Orthorhombic MnTa2NbO8 from first principles

MnTa2NbO8 was modelled from VTa2NbO8 (Imm2; itself made from NbO2 by substitution) by replacing V by Mn.

Structure relaxed by PBEsol in a DFT program. Also run on that structure: r2SCAN. Relaxed separately: the machine-learned potential PET-OMat-S.

Computing times, on virtual CPUs of a shared Intel Xeon (Granite Rapids) server
Method | k-points | One run
PBEsol | 7×7×7 | 2.4 min on 4 CPUs
r2SCAN | 7×7×7 | 4.1 min on 2 CPUs
HSE06 | 4×4×4 | 2.3 min on 6 CPUs
PET-OMat-S | n/a | under 1 s on 1 CPU
One run is the wall time to compute the 12-atom cell from scratch, at fixed geometry with those k-points, plus any analysis of its bands, orbitals and charges, which differs between methods.

The density of states is a broadened average over interpolated bands, and can be 20% or more from the value at the Fermi level itself. PBEsol often misses the gap of magnetic compounds like this one. The formation energy's elemental references include antiferromagnetic fcc Mn. Bulk MnTa2NbO8 was computed with parallel spins. At its relaxed geometry under PBEsol, the lower of two antiparallel starts ends about 20 meV per magnetic atom lower, so the moment, gap and stability given are not the ground state's.

Property | Method and value
Formation energy (eV/atom) | PBEsol gives −2.551
Spin moment per atom (μB) | PBEsol gives 0.34, r2SCAN gives 0.33
Volume per atom (Å³) | PBEsol gives 11.54, PET-OMat-S gives 12.23
Bulk modulus (GPa) | PET-OMat-S gives 189
Density of states within 0.4 eV of E_F (states/eV per atom) | PBEsol gives 0.26, r2SCAN gives 0.15

It has no band gap in PBEsol, and the states at the Fermi level are mainly Nb d and Ta d.

At 0 K, PET-OMat-S finds no imaginary vibration at the zone centre.

The crystal is orthorhombic (Imm2). Its primitive cell in POSCAR format:
MnTa2NbO8
1.0
3.3587 -3.3524 -3.0754
-3.3587 3.3524 -3.0754
3.3587 3.3524 3.0754
O Mn Nb Ta
8 1 1 2
Direct
0.9827 0.6855 0.7028
0.0464 0.2437 0.8027
0.9827 0.2799 0.2972
0.441 0.2437 0.1973
0.519 0.2228 0.7038
0.5523 0.7546 0.7977
0.519 0.8152 0.2962
0.9569 0.7546 0.2023
0.2525 0.7525 0.5
0.5103 0.5103 0
0.7509 0.2509 0.5
0.9863 0.9863 0